Relaxed structures: Hf2Zr2NbS10

Biaxial strain was applied to Hf2Zr2NbS10 in the (0001) plane. Positive strain is tensile. The atoms and the rest of the lattice relaxed, so that the only stress is the imposed one.

Hf2Zr2NbS10 (P3m1), -0.5% biaxial strain in the (0001) plane, relaxed in r2SCAN+D3(BJ) (VASP):
{"group": "P3m1", "cell": {"a": 3.575, "c": 29.297}, "sites": [["Hf", "1a", 0, 0, 0.3993], ["Hf", "1a", 0, 0, 0.8018], ["Nb", "1a", 0, 0, 0], ["S", "1b", "1/3", "2/3", 0.049], ["S", "1b", "1/3", "2/3", 0.2488], ["S", "1b", "1/3", "2/3", 0.4489], ["S", "1b", "1/3", "2/3", 0.6513], ["S", "1b", "1/3", "2/3", 0.8515], ["S", "1c", "2/3", "1/3", 0.1474], ["S", "1c", "2/3", "1/3", 0.3497], ["S", "1c", "2/3", "1/3", 0.55], ["S", "1c", "2/3", "1/3", 0.7523], ["S", "1c", "2/3", "1/3", 0.951], ["Zr", "1a", 0, 0, 0.1982], ["Zr", "1a", 0, 0, 0.6007]]}

Hf2Zr2NbS10 (P3m1), -0.5% biaxial strain in the (0001) plane, relaxed in rev-vdW-DF2 (Quantum ESPRESSO):
{"group": "P3m1", "cell": {"a": 3.569, "c": 29.222}, "sites": [["Hf", "1a", 0, 0, 0.3994], ["Hf", "1a", 0, 0, 0.8018], ["Nb", "1a", 0, 0, 0.0001], ["S", "1b", "1/3", "2/3", 0.0499], ["S", "1b", "1/3", "2/3", 0.2497], ["S", "1b", "1/3", "2/3", 0.4499], ["S", "1b", "1/3", "2/3", 0.6521], ["S", "1b", "1/3", "2/3", 0.8525], ["S", "1c", "2/3", "1/3", 0.1466], ["S", "1c", "2/3", "1/3", 0.3488], ["S", "1c", "2/3", "1/3", 0.5491], ["S", "1c", "2/3", "1/3", 0.7513], ["S", "1c", "2/3", "1/3", 0.9502], ["Zr", "1a", 0, 0, 0.1982], ["Zr", "1a", 0, 0, 0.6006]]}

Hf2Zr2NbS10 (P3m1), +0.5% biaxial strain in the (0001) plane, relaxed in r2SCAN+D3(BJ) (VASP):
{"group": "P3m1", "cell": {"a": 3.611, "c": 29.176}, "sites": [["Hf", "1a", 0, 0, 0.3994], ["Hf", "1a", 0, 0, 0.802], ["Nb", "1a", 0, 0, 0], ["S", "1b", "1/3", "2/3", 0.0486], ["S", "1b", "1/3", "2/3", 0.2484], ["S", "1b", "1/3", "2/3", 0.4486], ["S", "1b", "1/3", "2/3", 0.651], ["S", "1b", "1/3", "2/3", 0.8512], ["S", "1c", "2/3", "1/3", 0.1477], ["S", "1c", "2/3", "1/3", 0.3501], ["S", "1c", "2/3", "1/3", 0.5503], ["S", "1c", "2/3", "1/3", 0.7527], ["S", "1c", "2/3", "1/3", 0.9513], ["Zr", "1a", 0, 0, 0.198], ["Zr", "1a", 0, 0, 0.6006]]}

Hf2Zr2NbS10 (P3m1), +0.5% biaxial strain in the (0001) plane, relaxed in rev-vdW-DF2 (Quantum ESPRESSO):
{"group": "P3m1", "cell": {"a": 3.605, "c": 29.109}, "sites": [["Hf", "1a", 0, 0, 0.3993], ["Hf", "1a", 0, 0, 0.8019], ["Nb", "1a", 0, 0, 0.0001], ["S", "1b", "1/3", "2/3", 0.0496], ["S", "1b", "1/3", "2/3", 0.2492], ["S", "1b", "1/3", "2/3", 0.4495], ["S", "1b", "1/3", "2/3", 0.6518], ["S", "1b", "1/3", "2/3", 0.8522], ["S", "1c", "2/3", "1/3", 0.1469], ["S", "1c", "2/3", "1/3", 0.3491], ["S", "1c", "2/3", "1/3", 0.5495], ["S", "1c", "2/3", "1/3", 0.7517], ["S", "1c", "2/3", "1/3", 0.9506], ["Zr", "1a", 0, 0, 0.1981], ["Zr", "1a", 0, 0, 0.6006]]}

Hf2Zr2NbS10 (P3m1), +1% biaxial strain in the (0001) plane, relaxed in r2SCAN+D3(BJ) (VASP):
{"group": "P3m1", "cell": {"a": 3.629, "c": 29.11}, "sites": [["Hf", "1a", 0, 0, 0.3993], ["Hf", "1a", 0, 0, 0.802], ["Nb", "1a", 0, 0, 0], ["S", "1b", "1/3", "2/3", 0.0485], ["S", "1b", "1/3", "2/3", 0.2483], ["S", "1b", "1/3", "2/3", 0.4484], ["S", "1b", "1/3", "2/3", 0.6508], ["S", "1b", "1/3", "2/3", 0.8511], ["S", "1c", "2/3", "1/3", 0.148], ["S", "1c", "2/3", "1/3", 0.3502], ["S", "1c", "2/3", "1/3", 0.5504], ["S", "1c", "2/3", "1/3", 0.7529], ["S", "1c", "2/3", "1/3", 0.9515], ["Zr", "1a", 0, 0, 0.1982], ["Zr", "1a", 0, 0, 0.6006]]}

Hf2Zr2NbS10 (P3m1), +1% biaxial strain in the (0001) plane, relaxed in rev-vdW-DF2 (Quantum ESPRESSO):
{"group": "P3m1", "cell": {"a": 3.623, "c": 29.048}, "sites": [["Hf", "1a", 0, 0, 0.3993], ["Hf", "1a", 0, 0, 0.802], ["Nb", "1a", 0, 0, 0], ["S", "1b", "1/3", "2/3", 0.0494], ["S", "1b", "1/3", "2/3", 0.249], ["S", "1b", "1/3", "2/3", 0.4494], ["S", "1b", "1/3", "2/3", 0.6516], ["S", "1b", "1/3", "2/3", 0.8521], ["S", "1c", "2/3", "1/3", 0.147], ["S", "1c", "2/3", "1/3", 0.3493], ["S", "1c", "2/3", "1/3", 0.5497], ["S", "1c", "2/3", "1/3", 0.7519], ["S", "1c", "2/3", "1/3", 0.9507], ["Zr", "1a", 0, 0, 0.1981], ["Zr", "1a", 0, 0, 0.6006]]}

Hf2Zr2NbS10 (P3m1), +1% biaxial strain in the (0001) plane, other dimensions held, relaxed in r2SCAN+D3(BJ) (VASP):
{"group": "P3m1", "cell": {"a": 3.629, "c": 29.237}, "sites": [["Hf", "1a", 0, 0, 0.3993], ["Hf", "1a", 0, 0, 0.802], ["Nb", "1a", 0, 0, 0], ["S", "1b", "1/3", "2/3", 0.0483], ["S", "1b", "1/3", "2/3", 0.2479], ["S", "1b", "1/3", "2/3", 0.4482], ["S", "1b", "1/3", "2/3", 0.6507], ["S", "1b", "1/3", "2/3", 0.8509], ["S", "1c", "2/3", "1/3", 0.148], ["S", "1c", "2/3", "1/3", 0.3504], ["S", "1c", "2/3", "1/3", 0.5508], ["S", "1c", "2/3", "1/3", 0.7531], ["S", "1c", "2/3", "1/3", 0.9517], ["Zr", "1a", 0, 0, 0.198], ["Zr", "1a", 0, 0, 0.6008]]}

Hf2Zr2NbS10 (P3m1), +1% biaxial strain in the (0001) plane, other dimensions held, relaxed in rev-vdW-DF2 (Quantum ESPRESSO):
{"group": "P3m1", "cell": {"a": 3.623, "c": 29.166}, "sites": [["Hf", "1a", 0, 0, 0.3993], ["Hf", "1a", 0, 0, 0.802], ["Nb", "1a", 0, 0, 0.0001], ["S", "1b", "1/3", "2/3", 0.0492], ["S", "1b", "1/3", "2/3", 0.2488], ["S", "1b", "1/3", "2/3", 0.4492], ["S", "1b", "1/3", "2/3", 0.6514], ["S", "1b", "1/3", "2/3", 0.8519], ["S", "1c", "2/3", "1/3", 0.1472], ["S", "1c", "2/3", "1/3", 0.3494], ["S", "1c", "2/3", "1/3", 0.5499], ["S", "1c", "2/3", "1/3", 0.7521], ["S", "1c", "2/3", "1/3", 0.9509], ["Zr", "1a", 0, 0, 0.198], ["Zr", "1a", 0, 0, 0.6006]]}
